Relaxed structures: Sr2ZnO3

In Sr2ZnO3, every Sr atom was replaced by Mg or Ba. Each began in the structure of Sr2ZnO3, and the atoms and the lattice relaxed within its symmetry.

Sr2ZnO3 (Immm), relaxed in r2SCAN (VASP):
{"group": "Immm", "cell": {"a": 3.484, "b": 3.983, "c": 12.976}, "sites": [["O", "2d", 0, 0.5, 0], ["O", "4i", 0, 0, 0.1572], ["Sr", "4i", 0, 0, 0.3501], ["Zn", "2a", 0, 0, 0]]}

Sr2ZnO3 (Immm), relaxed in vdW-DF-cx (VASP):
{"group": "Immm", "cell": {"a": 3.457, "b": 3.983, "c": 12.939}, "sites": [["O", "2d", 0, 0.5, 0], ["O", "4i", 0, 0, 0.1581], ["Sr", "4i", 0, 0, 0.3502], ["Zn", "2a", 0, 0, 0]]}

Sr2ZnO3 (Immm), relaxed in MS-PBEl (VASP):
{"group": "Immm", "cell": {"a": 3.528, "b": 4.034, "c": 13.058}, "sites": [["O", "2d", 0, 0.5, 0], ["O", "4i", 0, 0, 0.1573], ["Sr", "4i", 0, 0, 0.3506], ["Zn", "2a", 0, 0, 0]]}

Mg2ZnO3 (Immm), unstable to distortion according to a learned potential, relaxed in r2SCAN (VASP):
{"group": "Immm", "cell": {"a": 2.912, "b": 3.562, "c": 12.119}, "sites": [["Mg", "4i", 0, 0, 0.3363], ["O", "2d", 0, 0.5, 0], ["O", "4i", 0, 0, 0.1715], ["Zn", "2a", 0, 0, 0]]}

Mg2ZnO3 (Immm), unstable to distortion according to a learned potential, relaxed in vdW-DF-cx (VASP):
{"group": "Immm", "cell": {"a": 2.921, "b": 3.586, "c": 12.122}, "sites": [["Mg", "4i", 0, 0, 0.3374], ["O", "2d", 0, 0.5, 0], ["O", "4i", 0, 0, 0.1713], ["Zn", "2a", 0, 0, 0]]}

Mg2ZnO3 (Immm), unstable to distortion according to a learned potential, relaxed in MS-PBEl (VASP):
{"group": "Immm", "cell": {"a": 2.948, "b": 3.535, "c": 12.448}, "sites": [["Mg", "4i", 0, 0, 0.3345], ["O", "2d", 0, 0.5, 0], ["O", "4i", 0, 0, 0.1719], ["Zn", "2a", 0, 0, 0]]}

Mg2ZnO3 (Immm), unstable to distortion according to a learned potential, relaxed in LDA (SIESTA):
{"group": "Immm", "cell": {"a": 2.879, "b": 3.598, "c": 11.752}, "sites": [["Mg", "4i", 0, 0, 0.3402], ["O", "2d", 0, 0.5, 0], ["O", "4i", 0, 0, 0.1705], ["Zn", "2a", 0, 0, 0]]}

Ba2ZnO3 (Immm), relaxed in PBEsol (Quantum ESPRESSO) (doubtful: two programs disagree under PBEsol):
{"group": "Immm", "cell": {"a": 3.708, "b": 4.259, "c": 13.142}, "sites": [["Ba", "4i", 0, 0, 0.3528], ["O", "2d", 0, 0.5, 0], ["O", "4i", 0, 0, 0.149], ["Zn", "2a", 0, 0, 0]]}

Ba2ZnO3 (Immm), relaxed in vdW-DF-cx (VASP):
{"group": "Immm", "cell": {"a": 3.685, "b": 4.259, "c": 13.173}, "sites": [["Ba", "4i", 0, 0, 0.3526], ["O", "2d", 0, 0.5, 0], ["O", "4i", 0, 0, 0.1498], ["Zn", "2a", 0, 0, 0]]}

Ba2ZnO3 (Immm), relaxed in MS-PBEl (VASP):
{"group": "Immm", "cell": {"a": 3.761, "b": 4.351, "c": 13.195}, "sites": [["Ba", "4i", 0, 0, 0.3537], ["O", "2d", 0, 0.5, 0], ["O", "4i", 0, 0, 0.1489], ["Zn", "2a", 0, 0, 0]]}

Ba2ZnO3 (Immm), held on the lattice of Sr2ZnO3, relaxed in HSE06 (VASP):
{"group": "Immm", "cell": {"a": 3.488, "b": 3.985, "c": 12.994}, "sites": [["Ba", "4i", 0, 0, 0.35], ["O", "2d", 0, 0.5, 0], ["O", "4i", 0, 0, 0.1513], ["Zn", "2a", 0, 0, 0]]}

Ba2ZnO3 (Immm), held on the lattice of Sr2ZnO3, relaxed in r2SCAN (VASP):
{"group": "Immm", "cell": {"a": 3.484, "b": 3.983, "c": 12.978}, "sites": [["Ba", "4i", 0, 0, 0.3498], ["O", "2d", 0, 0.5, 0], ["O", "4i", 0, 0, 0.1506], ["Zn", "2a", 0, 0, 0]]}

Ba2ZnO3 (Immm), held on the lattice of Sr2ZnO3, relaxed in vdW-DF-cx (VASP):
{"group": "Immm", "cell": {"a": 3.457, "b": 3.984, "c": 12.938}, "sites": [["Ba", "4i", 0, 0, 0.3499], ["O", "2d", 0, 0.5, 0], ["O", "4i", 0, 0, 0.1516], ["Zn", "2a", 0, 0, 0]]}

Ba2ZnO3 (Immm), held on the lattice of Sr2ZnO3, relaxed in MS-PBEl (VASP):
{"group": "Immm", "cell": {"a": 3.528, "b": 4.034, "c": 13.057}, "sites": [["Ba", "4i", 0, 0, 0.3507], ["O", "2d", 0, 0.5, 0], ["O", "4i", 0, 0, 0.1512], ["Zn", "2a", 0, 0, 0]]}
